Crystal record: In2GeSnO7 (Cm)

This crystal was derived from In2GeSiO7 (Cm; itself made from In2Ge2O7 by substitution) by replacing Si by Sn.

Method
Quantum ESPRESSO relaxed the cell in PBE, with GBRV 1.5 ultrasoft PBE pseudopotentials, cutoffs of 60 Ry for the orbitals and 480 Ry for the density, and Gaussian smearing of 0.02 eV. That geometry also served for the hybrid PBE0@PBE (GPAW). A copy was also relaxed with the machine-learned potential SevenNet-0.

Computing times, on virtual CPUs of a shared server
Method | k-points | One run
PBE (Quantum ESPRESSO) | 5×5×6 | 2.3 min on 8 CPUs
r2SCAN (VASP) | 5×5×6 | not given
PBE0@PBE (GPAW) | 3×3×3 | not given
SevenNet-0 | n/a | under 1 s on 1 CPU
One run is the wall time to compute the 11-atom cell from scratch, at fixed geometry with those k-points, plus any analysis of its bands, orbitals and charges, which differs between methods.

The PBE0@PBE k-mesh misses a band edge, which was reached by a step of 0.08 eV along the PBE bands.

Structure
The crystal is monoclinic (Cm). Its primitive cell in extended XYZ format, in Å:
11
Lattice="3.3492 -4.5412 0.0134 3.3492 4.5412 0.0134 -1.0458 0 5.154" pbc="T T T"
O 1.447 -1.695 1.064
O 4.319 -1.472 4.05
O 4.319 1.472 4.05
O 1.447 1.695 1.064
O 6.066 0 2.197
O 1.799 0 4.055
O 3.452 0 1.647
Sn 1.337 0 2.113
Ge 4.574 0 3.078
In 3.362 1.768 0.018
In 3.362 -1.768 0.018

Properties
Property | Method and value
Band gap (eV) | PBE gives 1.55, PBE0@PBE gives 3.82
Formation energy (eV/atom) | PBE gives −1.548, SevenNet-0 gives −1.609
Volume per atom (Å³) | PBE gives 14.26, SevenNet-0 gives 14.37
Bulk modulus (GPa) | SevenNet-0 gives 98
Harmonic-mean electron mass (m_e) | PBE gives 0.220

In PBE the gap is indirect; the valence edge is mainly O p; the conduction edge is mainly In s and O s.

Stability
At 0 K, SevenNet-0 finds no imaginary vibration in a supercell of 22 atoms.